Relaxed structures: Al5GaN6

A uniaxial stress strained Al5GaN6 along [0001]. Positive strain is tensile. The atoms and the rest of the lattice relaxed, so that the only stress is the imposed one.

Al5GaN6 (P31m), relaxed in PBEsol (VASP):
{"group": "P31m", "cell": {"a": 5.409, "c": 5.025}, "sites": [["Al", "2b", "1/3", "2/3", 0.9975], ["Al", "3c", 0, 0.3353, 0.4969], ["Ga", "1a", 0, 0, 0.9981], ["N", "1a", 0, 0, 0.3882], ["N", "2b", "1/3", "2/3", 0.3762], ["N", "3c", 0, 0.3411, 0.8753]]}

Al5GaN6 (P31m), -1.5% uniaxial strain along [0001], relaxed in PBEsol (VASP):
{"group": "P31m", "cell": {"a": 5.427, "c": 4.95}, "sites": [["Al", "2b", "1/3", "2/3", 0.9957], ["Al", "3c", 0, 0.3352, 0.4951], ["Ga", "1a", 0, 0, 0.996], ["N", "1a", 0, 0, 0.3899], ["N", "2b", "1/3", "2/3", 0.378], ["N", "3c", 0, 0.341, 0.8771]]}

Al5GaN6 (P31m), -3% uniaxial strain along [0001], relaxed in PBEsol (VASP):
{"group": "P31m", "cell": {"a": 5.446, "c": 4.874}, "sites": [["Al", "2b", "1/3", "2/3", 0.0063], ["Al", "3c", 0, 0.6648, 0.507], ["Ga", "1a", 0, 0, 0.0063], ["N", "1a", 0, 0, 0.6081], ["N", "2b", "1/3", "2/3", 0.6198], ["N", "3c", 0, 0.659, 0.1207]]}

Al5GaN6 (P31m), -4.5% uniaxial strain along [0001], relaxed in PBEsol (VASP):
{"group": "P31m", "cell": {"a": 5.468, "c": 4.799}, "sites": [["Al", "2b", "1/3", "2/3", 0.9913], ["Al", "3c", 0, 0.3351, 0.4905], ["Ga", "1a", 0, 0, 0.9911], ["N", "1a", 0, 0, 0.3942], ["N", "2b", "1/3", "2/3", 0.3826], ["N", "3c", 0, 0.341, 0.8817]]}

Al5GaN6 (P31m), -4.5% uniaxial strain along [0001], other dimensions held, relaxed in PBEsol (VASP):
{"group": "P31m", "cell": {"a": 5.409, "c": 4.799}, "sites": [["Al", "2b", "1/3", "2/3", 0.9924], ["Al", "3c", 0, 0.3352, 0.4915], ["Ga", "1a", 0, 0, 0.9923], ["N", "1a", 0, 0, 0.3934], ["N", "2b", "1/3", "2/3", 0.3815], ["N", "3c", 0, 0.341, 0.8806]]}
